Computed properties of PdSiS2Te (C2/m)

PdSiS2Te was modelled from PdGeS2Se (C2/m) by replacing Se by Te, then replacing Ge by Si.

How was it computed?
VASP relaxed the cell in r2SCAN+rVV10, with PBE PAW potentials (Si, S, Pd, Te), a 500 eV cutoff, Gaussian smearing of 0.02 eV. That geometry also served for the hybrid HSE06 (VASP) and OFR2 (VASP). A copy was also relaxed with rev-vdW-DF2 (VASP).

Computing times, on virtual CPUs of a shared Intel Xeon server
Method | k-points | One run
r2SCAN+rVV10 (VASP) | 7×7×3 | 3.6 min on 4 CPUs
rev-vdW-DF2 (VASP) | 7×7×3 | 1.9 min on 6 CPUs
r2SCAN (VASP) | 7×7×3 | 6.2 min on 1 CPU
OFR2 (VASP) | 7×7×3 | 4.8 min on 1 CPU
HSE06 (VASP) | 4×4×2 | 5.5 min on 16 CPUs
One run is the wall time to compute the 10-atom cell from scratch, at fixed geometry with those k-points, plus any analysis of its bands, orbitals and charges, which differs between methods.

Spin-orbit coupling is left out of the properties listed below, though the crystal holds Te. The formation energy's elemental references include the S8 molecule. OFR2 is an orbital-free form of r2SCAN, made for metals, which takes the density's Laplacian in place of the kinetic energy density. OFR2 typically makes a semiconductor's gap 1.0 eV too narrow.

Where are the atoms?
The crystal is monoclinic, C2/m (No. 12), with a = 14.658 Å, b = 3.482 Å, c = 9.588 Å, β = 105.9°. Its sites are S 4i (0.8703, 0, 0.047), 4i (0.3190, 0, 0.335); Si 4i (0.4030, 0, 0.190); Te 4i (0.5828, 0, 0.292); Pd 4i (0.1156, 0, 0.496). Si has 3 S at 2.10 to 2.18 and 1 Te at 2.55 Å.

What does the calculation predict?
Property | Method and value
Band gap (eV) | r2SCAN+rVV10 gives 1.11, HSE06 gives 1.65, rev-vdW-DF2 gives 0.83, OFR2 gives 1.01
Formation energy (eV/atom) | r2SCAN+rVV10 gives −0.513, rev-vdW-DF2 gives −0.448
Volume per atom (Å³) | r2SCAN+rVV10 gives 23.53, rev-vdW-DF2 gives 23.41
Harmonic-mean electron mass (m_e) | r2SCAN+rVV10 gives 0.407, OFR2 gives 0.413
Harmonic-mean hole mass (m_e) | OFR2 gives 7.11

In r2SCAN+rVV10 the gap is indirect; the valence edge is mainly S p, Pd d and Te p.